Relaxed structures: Ni5In2Sn

In Ni5In2Sn, every Sn atom was replaced by Pb or Bi. Each began in the structure of Ni5In2Sn, and the atoms and the lattice relaxed within its symmetry.

Ni5In2Sn (I4/mmm), unstable to distortion according to a learned potential, relaxed in r2SCAN (VASP):
{"group": "I4/mmm", "cell": {"a": 6.196, "c": 5.823}, "sites": [["In", "4c", 0, 0.5, 0], ["Ni", "2a", 0, 0, 0], ["Ni", "8f", 0.25, 0.25, 0.25], ["Sn", "2b", 0, 0, 0.5]]}

Ni5In2Sn (I4/mmm), unstable to distortion according to a learned potential, relaxed in PBEsol (VASP):
{"group": "I4/mmm", "cell": {"a": 6.179, "c": 5.775}, "sites": [["In", "4c", 0, 0.5, 0], ["Ni", "2a", 0, 0, 0], ["Ni", "8f", 0.25, 0.25, 0.25], ["Sn", "2b", 0, 0, 0.5]]}

Ni5In2Pb (I4/mmm), unstable to distortion according to a learned potential, relaxed in PBEsol (VASP):
{"group": "I4/mmm", "cell": {"a": 6.267, "c": 5.781}, "sites": [["In", "4c", 0, 0.5, 0], ["Ni", "2a", 0, 0, 0], ["Ni", "8f", 0.25, 0.25, 0.25], ["Pb", "2b", 0, 0, 0.5]]}

Ni5In2Bi (I4/mmm), unstable to distortion according to a learned potential, relaxed in PBEsol (VASP):
{"group": "I4/mmm", "cell": {"a": 6.317, "c": 5.767}, "sites": [["Bi", "2b", 0, 0, 0.5], ["In", "4c", 0, 0.5, 0], ["Ni", "2a", 0, 0, 0], ["Ni", "8f", 0.25, 0.25, 0.25]]}
